Orthorhombic Zr4TiMoN6 from first principles

Zr4TiMoN6 was modelled from Zr4TiTaN6 (Amm2; itself made from ZrN by substitution) by replacing Ta by Mo.

Method
r2SCAN: meta-GGA DFT (VASP), gave the structure
PBEsol: plane-wave DFT (VASP), relaxed for itself
PET-OMat-S: machine-learned potential, relaxed for itself

Computing times, on virtual CPUs of a shared Intel Xeon server
Method | k-points | One run
r2SCAN (VASP) | 11×6×11 | 4.3 min on 8 CPUs
PBEsol (VASP) | 11×6×11 | 2.7 min on 6 CPUs
PET-OMat-S | n/a | under 1 s on 1 CPU
One run is the wall time to compute the 12-atom cell from scratch, at fixed geometry with those k-points, plus any analysis of its bands, orbitals and charges, which differs between methods.

The density of states is a broadened average over interpolated bands, and can be 20% or more from the value at the Fermi level itself.

Structure
The crystal is orthorhombic (Amm2). Its primitive cell in extended XYZ format, in Å:
12
Lattice="-3.0851 0 0 0 0 5.4804 1.5426 8.0014 0" pbc="T T T"
N -1.543 7.959 4.084
N -1.543 7.959 1.397
N -1.543 2.73 4.062
N -1.543 2.73 1.418
N 0 5.326 4.037
N 0 5.326 1.443
Ti -1.543 6.157 2.74
Zr -1.543 0.901 2.74
Zr 0 1.781 0
Zr -1.543 4.439 0
Zr 0 7.103 0
Mo 0 3.599 2.74

Stability
At 0 K, PET-OMat-S finds no imaginary vibration in a supercell of 48 atoms.

Properties
Property | r2SCAN | PBEsol | PET-OMat-S
Formation energy (eV/atom) | −1.625 | −1.627 | −1.473
Volume per atom (Å³) | 11.27 | 11.02 | 11.32
Bulk modulus (GPa) | n/a | n/a | 241
Density of states within 0.4 eV of E_F (states/eV per atom) | 0.40 | 0.40 | n/a

It has no band gap in r2SCAN.